Relaxed structures from a DFT study of Sb on Si's site in Si3N4 (P63/m)

They can include metastable forms and reference structures, such as a clean host or a free molecule. Learned potentials proposed many of the starting structures, and made any amorphous part.

A periodic cell (N48SbSi35, charge +1), relaxed in DD-RSH-CAM:
84
Lattice="3.8028 -6.5866 5.8122 -7.6055 0 5.8122 -3.8028 -6.5866 -5.8122" pbc="T T T"
N -2.782 -8.769 -2.176
N -2.412 -4.599 -2.182
N -6.235 -6.409 -2.147
Si -4.004 -3.925 -2.093
N -1.1 -11.062 -0.899
Si -3.593 -9.276 -0.732
N -5.163 -8.553 -0.715
N -8.996 -6.81 -0.735
N -1.447 -6.765 -0.736
Si -6.213 -5.446 -0.705
Si -1.581 -5.039 -0.721
N -4.805 -4.436 -0.676
N -1.379 -1.959 -0.737
Sb -0.271 -10.472 0.727
N -7.596 -8.784 0.727
N -2.725 -8.825 0.729
N 0.029 -8.582 0.727
Si -6.009 -8.107 0.732
Si -8.977 -7.747 0.726
Si -1.427 -7.655 0.729
N -6.194 -6.387 0.743
N -2.408 -4.593 0.735
N -3.797 -2.196 0.72
Si -2.207 -1.523 0.725
Si -3.998 -3.911 0.755
Si -2.509 -12.073 2.219
Si -5.414 -11.67 2.165
N -3.832 -10.986 2.176
Si -3.595 -9.276 2.188
N -5.169 -8.554 2.181
N -8.996 -6.809 2.191
N -1.452 -6.767 2.193
Si -6.201 -5.435 2.187
Si 1.377 -5.41 2.166
Si -9.136 -5.092 2.215
Si -1.587 -5.04 2.192
N -7.574 -4.391 2.196
N -4.805 -4.416 2.188
N 0.004 -4.376 2.185
Si -7.382 -2.675 2.181
Si 0.212 -2.662 2.177
N -1.371 -1.958 2.181
N -1.098 -11.07 2.351
Si -7.805 -10.501 3.548
N -6.229 -11.215 3.628
N -2.783 -8.772 3.631
N -0.011 -8.803 3.609
Si -6.005 -8.1 3.636
Si 1.584 -8.121 3.616
Si -8.989 -7.749 3.642
Si -1.39 -7.745 3.629
N -6.193 -6.38 3.638
N 1.355 -6.405 3.592
N -2.423 -4.602 3.639
Si -4.005 -3.908 3.629
N -6.584 -2.169 3.63
N -3.795 -2.204 3.624
Si -2.209 -1.537 3.643
Si -5.172 -1.168 3.626
N -7.599 -8.793 3.658
Si -5.339 -11.685 5.047
Si 1.293 -5.484 5.045
N -3.775 -10.98 5.071
Si -3.581 -9.265 5.087
N -5.166 -8.553 5.087
N -1.401 -6.801 5.082
Si -6.216 -5.402 5.069
Si -1.612 -5.077 5.084
N -7.6 -4.374 5.084
N -4.819 -4.391 5.065
N -0.027 -4.399 5.088
Si -7.393 -2.658 5.082
N -6.113 -11.259 6.537
N -2.779 -8.767 6.538
Si -5.941 -8.02 6.532
Si -1.378 -7.75 6.534
N 1.411 -6.372 6.536
N -6.158 -6.327 6.523
N -2.443 -4.634 6.532
Si -4.012 -3.908 6.508
N -6.589 -2.161 6.537
N -4.821 -4.404 7.949
N -5.168 -8.553 7.981
N -1.395 -6.801 7.985

A periodic cell (N48SbSi35, net moment 1 μB), relaxed in DD-RSH-CAM:
84
Lattice="3.8028 -6.5866 5.8122 -7.6055 0 5.8122 -3.8028 -6.5866 -5.8122" pbc="T T T"
N -2.785 -8.752 -2.174
N -2.373 -4.57 -2.157
N -6.307 -6.431 -2.12
Si -3.989 -3.959 -2.04
N -1.044 -11.197 -1.063
Si -3.592 -9.264 -0.728
N -5.173 -8.558 -0.716
N -9.019 -6.793 -0.735
N -1.434 -6.755 -0.739
Si -6.223 -5.445 -0.697
Si -1.559 -5.032 -0.713
N -1.381 -1.954 -0.739
N -4.8 -4.455 -0.62
Sb -0.416 -10.507 0.729
N -7.602 -8.777 0.711
N -2.769 -8.745 0.727
N 0.022 -8.586 0.729
Si -6.014 -8.104 0.733
Si -8.984 -7.731 0.724
Si -1.406 -7.65 0.729
N -2.389 -4.584 0.746
N -3.796 -2.199 0.733
Si -2.207 -1.512 0.725
N -6.211 -6.388 0.753
Si -3.989 -3.918 0.78
Si -2.477 -12.072 2.242
Si -5.383 -11.653 2.155
N -3.801 -10.975 2.163
Si -3.594 -9.26 2.184
N -5.177 -8.554 2.183
N -9.007 -6.792 2.188
N -1.449 -6.763 2.201
Si -6.213 -5.434 2.192
Si 1.392 -5.418 2.157
Si -9.167 -5.063 2.194
Si -1.569 -5.041 2.198
N -7.58 -4.386 2.195
N -4.802 -4.431 2.202
N 0.019 -4.371 2.186
Si -7.389 -2.671 2.179
Si 0.214 -2.655 2.18
N -1.374 -1.951 2.188
N -1.027 -11.233 2.513
Si -7.786 -10.517 3.497
N -6.189 -11.182 3.603
N -7.607 -8.796 3.636
N -2.786 -8.763 3.631
N -0.021 -8.83 3.632
Si -6.014 -8.106 3.639
Si 1.566 -8.137 3.607
Si -8.986 -7.738 3.638
Si -1.379 -7.749 3.63
N -6.203 -6.381 3.64
N 1.295 -6.433 3.566
N -2.408 -4.591 3.639
Si -3.999 -3.915 3.627
N -6.585 -2.16 3.627
N -3.807 -2.212 3.621
Si -2.225 -1.539 3.649
Si -5.172 -1.154 3.628
Si 1.325 -5.484 5.016
Si -5.368 -11.654 5.067
N -3.782 -10.973 5.079
Si -3.587 -9.261 5.085
N -5.168 -8.547 5.086
N -1.397 -6.797 5.084
Si -6.205 -5.407 5.073
Si -1.587 -5.069 5.081
N -7.579 -4.366 5.095
N -4.805 -4.403 5.052
N -0.005 -4.392 5.083
Si -7.393 -2.648 5.08
N -6.161 -11.217 6.537
N -2.78 -8.76 6.538
Si -5.973 -8.04 6.531
Si -1.374 -7.748 6.536
N 1.407 -6.369 6.534
N -6.149 -6.332 6.515
N -2.419 -4.616 6.521
Si -3.999 -3.906 6.482
N -6.595 -2.148 6.538
N -4.807 -4.41 7.895
N -5.171 -8.554 7.978
N -1.393 -6.791 7.982

A periodic cell (N48SbSi35, charge -1), relaxed in DD-RSH-CAM:
84
Lattice="3.8028 -6.5866 5.8122 -7.6055 0 5.8122 -3.8028 -6.5866 -5.8122" pbc="T T T"
N -2.798 -8.753 -2.177
N -2.377 -4.583 -2.211
N -6.306 -6.406 -2.139
N -1.081 -11.176 -0.807
Si -3.607 -9.231 -0.715
N -5.197 -8.533 -0.726
N -8.988 -6.777 -0.725
N -1.46 -6.77 -0.735
Si -6.173 -5.426 -0.718
Si -1.586 -5.061 -0.736
N -4.756 -4.448 -0.736
N -1.383 -1.927 -0.73
Sb -0.13 -12.153 0.721
N -7.604 -8.769 0.724
N -2.822 -8.728 0.725
N 0.007 -8.663 0.733
Si -6.019 -8.088 0.736
Si -1.339 -7.764 0.726
Si -8.973 -7.728 0.735
N -6.181 -6.364 0.74
N -2.396 -4.573 0.721
Si -3.986 -3.911 0.711
N -3.816 -2.19 0.723
Si -2.24 -1.513 0.719
Si -2.556 -12.018 2.242
Si -5.44 -11.638 2.189
N -3.867 -10.94 2.19
Si -3.609 -9.223 2.17
N -5.202 -8.539 2.189
N -8.985 -6.783 2.196
N -1.469 -6.77 2.182
Si -6.168 -5.423 2.193
Si 1.385 -5.422 2.159
Si -1.59 -5.064 2.177
Si -9.062 -5.032 2.196
N -7.506 -4.352 2.216
N -4.774 -4.415 2.168
N -0.002 -4.374 2.18
Si 0.207 -2.665 2.18
Si -7.388 -2.629 2.184
N -1.38 -1.929 2.174
N -1.066 -11.186 2.264
Si -0.195 -10.528 3.579
N -7.619 -8.79 3.643
N -0.023 -8.811 3.638
N -2.785 -8.745 3.619
Si 1.558 -8.122 3.598
Si -1.378 -7.735 3.606
N -6.183 -6.37 3.64
N 1.279 -6.413 3.584
N -2.432 -4.592 3.63
Si -4.009 -3.898 3.627
N -3.814 -2.192 3.613
N -6.588 -2.137 3.645
Si -2.234 -1.518 3.638
Si -5.179 -1.138 3.636
N -6.216 -11.197 3.67
Si -7.824 -10.509 3.69
Si -6.029 -8.106 3.659
Si -8.988 -7.738 3.656
Si 1.241 -5.441 5.014
Si -5.266 -11.614 5.077
N -3.707 -10.939 5.058
Si -3.584 -9.217 5.079
N -5.163 -8.541 5.085
N -1.417 -6.782 5.076
Si -6.211 -5.411 5.091
Si -1.634 -5.06 5.085
N -7.602 -4.371 5.083
N -4.821 -4.372 5.074
N -0.066 -4.356 5.077
Si -7.401 -2.656 5.089
N -5.986 -11.15 6.543
N -2.779 -8.733 6.538
Si -6.078 -8.109 6.536
Si -1.383 -7.723 6.532
N 1.271 -6.36 6.538
N -6.113 -6.329 6.526
N -2.462 -4.62 6.542
N -6.568 -2.185 6.542
Si -4.035 -3.897 6.551
N -5.16 -8.531 7.992
N -1.414 -6.776 7.992
N -4.814 -4.396 8.014

A periodic cell (N48SbSi35, charge -2, net moment 1 μB), relaxed in DD-RSH-CAM:
84
Lattice="3.8028 -6.5866 5.8122 -7.6055 0 5.8122 -3.8028 -6.5866 -5.8122" pbc="T T T"
N -2.801 -8.736 -2.185
N -6.284 -6.407 -2.157
N -2.391 -4.587 -2.209
N -1.142 -11.058 -0.795
Si -3.592 -9.247 -0.721
N -5.187 -8.541 -0.734
N -8.93 -6.796 -0.728
N -1.456 -6.769 -0.738
Si -6.176 -5.429 -0.731
Si -1.593 -5.059 -0.743
N -4.763 -4.445 -0.735
N -1.394 -1.955 -0.728
Sb -0.067 -12.333 0.748
N -7.583 -8.786 0.717
N -2.826 -8.719 0.723
N 0.018 -8.635 0.738
Si -6.003 -8.093 0.731
Si -1.339 -7.765 0.725
Si -8.941 -7.74 0.735
N -6.171 -6.368 0.733
N -2.4 -4.585 0.722
Si -3.991 -3.919 0.706
N -3.824 -2.198 0.724
Si -2.249 -1.517 0.718
Si -2.525 -11.994 2.226
Si -5.448 -11.648 2.194
N -1.122 -11.079 2.246
N -3.88 -10.953 2.183
Si -3.599 -9.243 2.167
N -5.191 -8.541 2.188
N -8.908 -6.799 2.195
N -1.471 -6.77 2.185
Si -6.179 -5.429 2.191
Si 1.398 -5.418 2.17
Si -9.089 -5.053 2.194
Si -1.586 -5.065 2.178
N -7.518 -4.363 2.226
N -4.78 -4.419 2.167
N 0.003 -4.374 2.181
Si 0.21 -2.66 2.178
Si -7.392 -2.643 2.188
N -1.394 -1.965 2.167
Si -0.221 -10.525 3.553
N -7.608 -8.79 3.642
N -0.022 -8.804 3.645
N -2.793 -8.743 3.621
Si 1.557 -8.118 3.604
Si -1.381 -7.74 3.607
N -6.172 -6.372 3.643
N 1.297 -6.407 3.595
N -2.434 -4.605 3.63
Si -4.007 -3.904 3.623
N -3.807 -2.201 3.606
N -6.584 -2.145 3.647
Si -2.226 -1.518 3.631
Si -5.171 -1.147 3.637
N -6.231 -11.206 3.665
Si -7.847 -10.509 3.718
Si -6.023 -8.111 3.657
Si -8.974 -7.742 3.653
N -3.72 -10.953 5.046
Si 1.282 -5.412 5.027
Si -5.293 -11.634 5.076
Si -3.588 -9.234 5.077
N -5.158 -8.539 5.087
N -1.429 -6.792 5.079
Si -6.209 -5.411 5.093
Si -1.633 -5.07 5.086
N -7.602 -4.373 5.086
N -4.819 -4.372 5.071
N -0.074 -4.368 5.078
Si -7.401 -2.655 5.09
N -5.978 -11.176 6.542
N -2.783 -8.749 6.54
Si -6.068 -8.1 6.54
Si -1.39 -7.733 6.533
N 1.276 -6.368 6.537
N -6.097 -6.32 6.531
N -2.467 -4.641 6.541
N -6.555 -2.187 6.54
Si -4.03 -3.907 6.552
N -5.156 -8.528 7.997
N -1.424 -6.788 7.993
N -4.811 -4.389 8.009

A periodic cell (N48SbSi35, charge -3), relaxed in DD-RSH-CAM:
84
Lattice="3.8028 -6.5866 5.8122 -7.6055 0 5.8122 -3.8028 -6.5866 -5.8122" pbc="T T T"
N -2.827 -8.599 -2.259
N -2.392 -4.594 -2.206
N -6.294 -6.431 -2.131
N -1.603 -10.553 -1.034
Si -3.272 -9.456 -0.776
N -5.112 -8.605 -0.737
N -8.994 -6.78 -0.729
N -1.436 -6.759 -0.728
Si -6.192 -5.439 -0.724
Si -1.592 -5.059 -0.735
N -4.779 -4.441 -0.744
N -1.394 -1.956 -0.71
N -7.564 -8.766 0.692
N -2.787 -8.732 0.741
N 0.04 -8.622 0.733
Si -5.944 -8.117 0.683
Si -1.325 -7.763 0.736
Si -8.932 -7.724 0.737
N -6.152 -6.375 0.731
N -2.405 -4.589 0.728
Si -4 -3.926 0.702
N -3.84 -2.209 0.719
Si -2.267 -1.531 0.743
Sb -0.086 -12.439 0.848
Si -2.561 -12.029 2.25
Si -5.494 -11.64 2.216
N -1.121 -11.138 2.236
N -3.906 -10.962 2.222
Si -3.595 -9.251 2.152
N -5.174 -8.533 2.183
N -8.824 -6.771 2.184
N -1.449 -6.762 2.198
Si -6.183 -5.434 2.187
Si 1.419 -5.385 2.2
Si -9.092 -5.052 2.184
Si -1.576 -5.051 2.193
N -7.519 -4.361 2.225
N -4.787 -4.417 2.163
N 0.012 -4.354 2.204
Si -7.39 -2.648 2.188
Si 0.207 -2.622 2.166
N -1.428 -2.02 2.171
Si -0.222 -10.537 3.544
N -2.783 -8.772 3.616
N -0.015 -8.806 3.635
N -7.59 -8.72 3.61
Si -6.004 -8.086 3.641
Si 1.573 -8.113 3.613
Si -8.968 -7.69 3.63
Si -1.386 -7.75 3.612
N 1.401 -6.397 3.622
N -2.448 -4.621 3.636
Si -4.008 -3.897 3.616
N -6.587 -2.152 3.646
N -3.804 -2.195 3.611
Si -5.173 -1.148 3.642
N -6.316 -11.186 3.688
Si -7.933 -10.396 3.693
N -6.146 -6.353 3.651
Si -2.182 -1.556 3.676
Si -5.349 -11.612 5.088
N -3.75 -10.961 5.057
Si -3.59 -9.242 5.074
N -5.148 -8.521 5.081
N -1.47 -6.818 5.081
Si -6.201 -5.401 5.103
Si 1.38 -5.402 5.073
Si -1.648 -5.088 5.102
N -0.096 -4.471 5.128
N -7.603 -4.372 5.092
N -4.823 -4.358 5.06
Si -7.397 -2.657 5.093
N -2.787 -8.761 6.54
Si -6.052 -8.08 6.541
Si -1.399 -7.734 6.539
Si -4.027 -3.881 6.53
N -6.536 -2.199 6.524
N -6.019 -11.188 6.559
N 1.218 -6.402 6.588
N -6.082 -6.301 6.551
N -2.491 -4.654 6.55
N -5.151 -8.534 7.998
N -1.456 -6.785 8.003
N -4.811 -4.344 7.972

A periodic cell (N48SbSi35, charge -4, net moment 1 μB), relaxed in DD-RSH-CAM:
84
Lattice="3.8028 -6.5866 5.8122 -7.6055 0 5.8122 -3.8028 -6.5866 -5.8122" pbc="T T T"
N -2.826 -8.589 -2.265
N -2.417 -4.582 -2.208
N -6.259 -6.436 -2.134
N -1.596 -10.515 -1.052
Si -3.222 -9.476 -0.78
N -8.885 -6.783 -0.766
N -5.116 -8.612 -0.733
N -1.443 -6.752 -0.733
Si -6.18 -5.434 -0.735
Si -1.605 -5.051 -0.745
N -4.768 -4.44 -0.699
N -1.4 -1.968 -0.698
Sb -0.061 -12.584 0.606
N -7.571 -8.753 0.698
N -2.785 -8.722 0.738
N 0.044 -8.599 0.728
Si -5.944 -8.116 0.683
Si -1.328 -7.758 0.737
Si -8.956 -7.706 0.718
N -6.154 -6.371 0.733
N -2.397 -4.59 0.737
Si -3.997 -3.934 0.727
N -3.847 -2.223 0.737
Si -2.281 -1.527 0.758
Si -5.491 -11.638 2.206
N -3.918 -10.972 2.214
Si -3.575 -9.272 2.156
N -5.164 -8.532 2.182
N -8.858 -6.755 2.176
N -1.447 -6.757 2.198
Si -6.2 -5.43 2.184
Si 1.433 -5.38 2.211
Si -9.138 -5.036 2.167
Si -1.564 -5.05 2.197
N -7.545 -4.357 2.212
N -4.791 -4.426 2.182
N 0.022 -4.357 2.208
Si -7.393 -2.642 2.191
Si 0.214 -2.629 2.164
N -1.42 -2.031 2.17
Si -2.518 -12.003 2.255
N -1.266 -10.944 2.364
Si -0.261 -10.5 3.57
N -7.585 -8.701 3.598
N -2.81 -8.72 3.627
Si -5.994 -8.079 3.636
Si 1.573 -8.096 3.628
Si -8.97 -7.677 3.621
Si -1.392 -7.735 3.621
N 1.42 -6.383 3.628
N -2.432 -4.62 3.641
Si -3.996 -3.906 3.622
N -6.578 -2.153 3.65
N -3.79 -2.209 3.599
Si -5.15 -1.154 3.629
N -6.306 -11.171 3.676
Si -7.92 -10.379 3.686
N -0.012 -8.771 3.667
N -6.155 -6.346 3.652
Si -2.17 -1.555 3.679
N -3.739 -10.95 5.047
Si -5.331 -11.623 5.066
Si -3.589 -9.231 5.075
N -5.151 -8.513 5.087
N -1.474 -6.807 5.088
Si -6.201 -5.394 5.106
Si 1.46 -5.406 5.115
Si -1.617 -5.075 5.108
N -0.057 -4.479 5.132
N -7.609 -4.374 5.083
N -4.816 -4.361 5.061
Si -7.396 -2.659 5.094
N -6.047 -11.221 6.518
N -2.789 -8.753 6.545
Si -6.05 -8.067 6.545
Si -1.389 -7.728 6.54
N -2.488 -4.643 6.541
Si -4.024 -3.866 6.529
N -6.504 -2.264 6.522
N 1.148 -6.423 6.611
N -6.073 -6.29 6.555
N -5.154 -8.527 8.006
N -1.474 -6.788 8.001
N -4.795 -4.344 7.972

A periodic cell (N48SbSi35, charge -5), relaxed in DD-RSH-CAM:
84
Lattice="3.8028 -6.5866 5.8122 -7.6055 0 5.8122 -3.8028 -6.5866 -5.8122" pbc="T T T"
N -2.82 -8.569 -2.277
N -6.158 -6.427 -2.169
N -2.48 -4.576 -2.231
N -1.583 -10.499 -1.119
Si -3.21 -9.458 -0.783
N -8.896 -6.784 -0.765
Si -6.177 -5.432 -0.762
Si -1.622 -5.043 -0.765
N -5.089 -8.627 -0.74
N -1.431 -6.743 -0.749
N -4.762 -4.449 -0.678
N -1.407 -2.031 -0.722
Sb -0.186 -12.579 0.73
N -7.54 -8.749 0.688
N -2.755 -8.714 0.728
Si -5.874 -8.145 0.715
Si -8.932 -7.714 0.709
Si -1.321 -7.747 0.731
N -6.139 -6.381 0.72
N -2.391 -4.601 0.735
Si -3.999 -3.967 0.745
N -3.853 -2.275 0.749
Si -2.291 -1.575 0.732
N 0.047 -8.597 0.75
Si -2.362 -12.022 2.161
Si -5.466 -11.65 2.198
N -3.887 -11.072 2.171
Si -3.279 -9.459 2.219
N -5.086 -8.594 2.187
N -8.878 -6.75 2.162
N -1.426 -6.74 2.2
Si -6.206 -5.444 2.175
Si -9.167 -5.027 2.153
Si -1.545 -5.039 2.195
N -7.56 -4.364 2.204
N -4.79 -4.444 2.198
N 0.042 -4.354 2.199
Si -7.387 -2.643 2.188
Si 0.231 -2.627 2.154
N -1.411 -2.053 2.156
N -1.611 -10.555 2.578
Si -0.321 -10.397 3.612
N -7.558 -8.689 3.575
Si -5.938 -8.104 3.597
Si 1.591 -8.078 3.63
Si -8.95 -7.678 3.61
N -6.146 -6.359 3.642
N 1.474 -6.369 3.621
N -2.41 -4.607 3.643
Si -3.982 -3.903 3.623
N -3.775 -2.2 3.603
Si -5.15 -1.158 3.629
N -6.308 -11.192 3.671
Si -7.902 -10.364 3.651
N -0.006 -8.703 3.711
N -2.841 -8.6 3.699
Si -1.401 -7.68 3.651
N -6.573 -2.168 3.652
Si -2.141 -1.552 3.671
N -3.747 -10.945 5.049
Si -5.348 -11.625 5.07
Si -3.591 -9.21 5.098
N -5.165 -8.526 5.1
N -1.468 -6.774 5.111
Si -6.196 -5.405 5.092
Si 1.51 -5.402 5.134
Si -1.584 -5.051 5.119
N -0.019 -4.47 5.13
N -7.612 -4.384 5.067
N -4.81 -4.363 5.053
Si -7.39 -2.67 5.093
N -6.103 -11.24 6.513
Si -6.047 -8.065 6.543
Si -1.345 -7.72 6.548
N -6.066 -6.287 6.55
N -2.474 -4.637 6.538
Si -4.003 -3.86 6.512
N -6.482 -2.274 6.511
N -2.776 -8.744 6.559
N 1.029 -6.528 6.55
N -4.777 -4.337 7.943
N -5.152 -8.532 8.003
N -1.496 -6.806 8.012
Si -6.147 -5.373 8.022

A periodic cell (N48SbSi35, net moment 1 μB), relaxed in DD-RSH-CAM:
84
Lattice="3.8028 -6.5866 5.8122 -7.6055 0 5.8122 -3.8028 -6.5866 -5.8122" pbc="T T T"
N -2.802 -8.752 -2.175
N -2.376 -4.591 -2.21
N -6.303 -6.405 -2.141
N -1.078 -11.18 -0.793
Si -3.619 -9.238 -0.722
N -5.199 -8.536 -0.725
N -8.985 -6.781 -0.723
N -1.446 -6.771 -0.731
Si -6.173 -5.427 -0.721
Si -1.582 -5.047 -0.736
N -4.759 -4.438 -0.744
N -1.391 -1.934 -0.735
Sb -0.128 -12.188 0.722
N -7.603 -8.77 0.746
N -2.827 -8.731 0.727
N 0.013 -8.654 0.725
Si -6.02 -8.085 0.735
Si -8.972 -7.732 0.734
Si -1.425 -7.713 0.725
N -6.176 -6.362 0.738
N -2.399 -4.583 0.72
Si -3.989 -3.912 0.707
N -3.817 -2.193 0.699
Si -2.243 -1.516 0.719
Si -2.556 -12.023 2.239
Si -5.441 -11.645 2.189
N -3.867 -10.943 2.188
Si -3.62 -9.234 2.179
N -5.208 -8.541 2.193
N -8.978 -6.79 2.2
N -1.451 -6.771 2.177
Si -6.166 -5.421 2.189
Si 1.388 -5.406 2.172
Si -1.588 -5.05 2.178
Si -9.063 -5.038 2.194
N -7.509 -4.354 2.215
N -4.776 -4.41 2.166
N -0.001 -4.371 2.18
Si 0.204 -2.659 2.176
Si -7.376 -2.637 2.185
N -1.385 -1.934 2.173
N -1.064 -11.189 2.25
N -0.022 -8.811 3.538
Si -0.195 -10.545 3.568
N -2.79 -8.743 3.619
Si 1.563 -8.114 3.603
Si -1.385 -7.737 3.609
N -6.183 -6.366 3.641
N 1.282 -6.409 3.586
N -2.433 -4.603 3.627
Si -4.008 -3.898 3.625
N -3.813 -2.193 3.614
N -6.592 -2.135 3.644
Si -2.235 -1.516 3.638
Si -5.177 -1.139 3.636
N -6.212 -11.198 3.671
Si -7.82 -10.525 3.702
N -7.618 -8.789 3.741
Si -6.025 -8.095 3.657
Si -8.997 -7.742 3.653
Si 1.241 -5.441 5.022
Si -5.267 -11.621 5.08
N -3.71 -10.941 5.06
Si -3.574 -9.227 5.081
N -5.161 -8.535 5.088
N -1.41 -6.789 5.071
Si -6.207 -5.396 5.083
Si -1.636 -5.064 5.085
N -7.6 -4.369 5.084
N -4.818 -4.369 5.076
N -0.067 -4.359 5.078
Si -7.4 -2.652 5.088
N -5.995 -11.153 6.545
N -2.782 -8.73 6.538
Si -5.981 -8.053 6.537
Si -1.382 -7.724 6.533
N 1.27 -6.364 6.538
N -6.116 -6.318 6.53
N -2.462 -4.627 6.542
N -6.569 -2.185 6.541
Si -4.029 -3.897 6.553
N -5.16 -8.528 7.989
N -1.41 -6.779 7.991
N -4.811 -4.387 8.021
